Relaxed structures: Ba5Sr4Mg

Films of Ba5Sr4Mg with (110) faces were cut to different thicknesses. Each has the bulk's composition, and bare surfaces. Indices refer to the conventional cell of the ordered crystal (P4/mmm). The in-plane lattice was held at the bulk's, and all atoms relaxed.

The (110) surface of Ba5Sr4Mg (P4/mmm), 6.1 Å film, relaxed in r2SCAN:
20
Lattice="29.2428 0 0 0 6.301 0 0 0 16.0688" pbc="T T F"
Ba 0 3.15 6.382
Ba 6.181 3.15 6.384
Ba 12.414 3.15 6.425
Ba 16.829 3.15 6.425
Ba 23.062 3.15 6.384
Sr 3.087 0 6.611
Sr 9.278 0 6.617
Sr 19.965 0 6.617
Sr 26.155 0 6.611
Mg 14.621 0 6.831
Mg 14.621 3.15 9.238
Sr 3.087 3.15 9.457
Sr 9.278 3.15 9.452
Sr 19.965 3.15 9.452
Sr 26.155 3.15 9.457
Ba 12.414 0 9.644
Ba 16.829 0 9.644
Ba 0 0 9.687
Ba 6.181 0 9.685
Ba 23.062 0 9.685

The (110) surface of Ba5Sr4Mg (P4/mmm), 6.1 Å film, relaxed in PBEsol:
20
Lattice="27.962 0 0 0 6.1376 0 0 0 16.0688" pbc="T T F"
Ba 0 3.069 6.432
Ba 5.867 3.069 6.437
Ba 11.809 3.069 6.449
Ba 16.153 3.069 6.449
Ba 22.095 3.069 6.437
Sr 2.929 0 6.616
Sr 8.81 0 6.635
Sr 19.152 0 6.635
Sr 25.033 0 6.616
Mg 13.981 0 6.88
Mg 13.981 3.069 9.189
Sr 8.81 3.069 9.434
Sr 19.152 3.069 9.434
Sr 2.929 3.069 9.452
Sr 25.033 3.069 9.452
Ba 0 0 9.637
Ba 5.867 0 9.632
Ba 11.809 0 9.62
Ba 16.153 0 9.62
Ba 22.095 0 9.632

The (110) surface of Ba5Sr4Mg (P4/mmm), 9.2 Å film, relaxed in r2SCAN:
30
Lattice="29.2428 0 0 0 6.301 0 0 0 19.1375" pbc="T T F"
Ba 0 3.15 6.265
Ba 6.143 3.15 6.352
Ba 23.1 3.15 6.352
Sr 3.065 0 6.52
Sr 26.177 0 6.52
Ba 12.49 3.15 6.468
Ba 16.753 3.15 6.468
Sr 9.276 0 6.615
Mg 14.621 0 6.593
Sr 19.967 0 6.615
Ba 0 0 9.569
Ba 6.124 0 9.569
Ba 12.534 0 9.569
Ba 16.709 0 9.569
Ba 23.119 0 9.569
Sr 3.023 3.15 9.569
Sr 9.286 3.15 9.569
Mg 14.621 3.15 9.569
Sr 19.956 3.15 9.569
Sr 26.219 3.15 9.569
Sr 9.276 0 12.523
Mg 14.621 0 12.545
Sr 19.967 0 12.523
Sr 3.065 0 12.617
Sr 26.177 0 12.617
Ba 12.49 3.15 12.67
Ba 16.753 3.15 12.67
Ba 6.143 3.15 12.785
Ba 23.1 3.15 12.785
Ba 0 3.15 12.873

The (110) surface of Ba5Sr4Mg (P4/mmm), 9.2 Å film, relaxed in PBEsol:
30
Lattice="27.962 0 0 0 6.1376 0 0 0 19.1375" pbc="T T F"
Ba 0 3.069 6.367
Ba 5.847 3.069 6.443
Ba 22.115 3.069 6.443
Ba 11.886 3.069 6.524
Ba 16.076 3.069 6.524
Sr 2.92 0 6.575
Sr 8.827 0 6.647
Sr 19.135 0 6.647
Sr 25.042 0 6.575
Mg 13.981 0 6.687
Ba 0 0 9.569
Ba 5.837 0 9.569
Ba 11.904 0 9.569
Ba 16.058 0 9.569
Ba 22.125 0 9.569
Sr 2.885 3.069 9.569
Sr 8.839 3.069 9.569
Mg 13.981 3.069 9.569
Sr 19.123 3.069 9.569
Sr 25.077 3.069 9.569
Sr 8.827 0 12.49
Mg 13.981 0 12.451
Sr 19.135 0 12.49
Sr 2.92 0 12.563
Sr 25.042 0 12.563
Ba 11.886 3.069 12.613
Ba 16.076 3.069 12.613
Ba 5.847 3.069 12.695
Ba 22.115 3.069 12.695
Ba 0 3.069 12.77
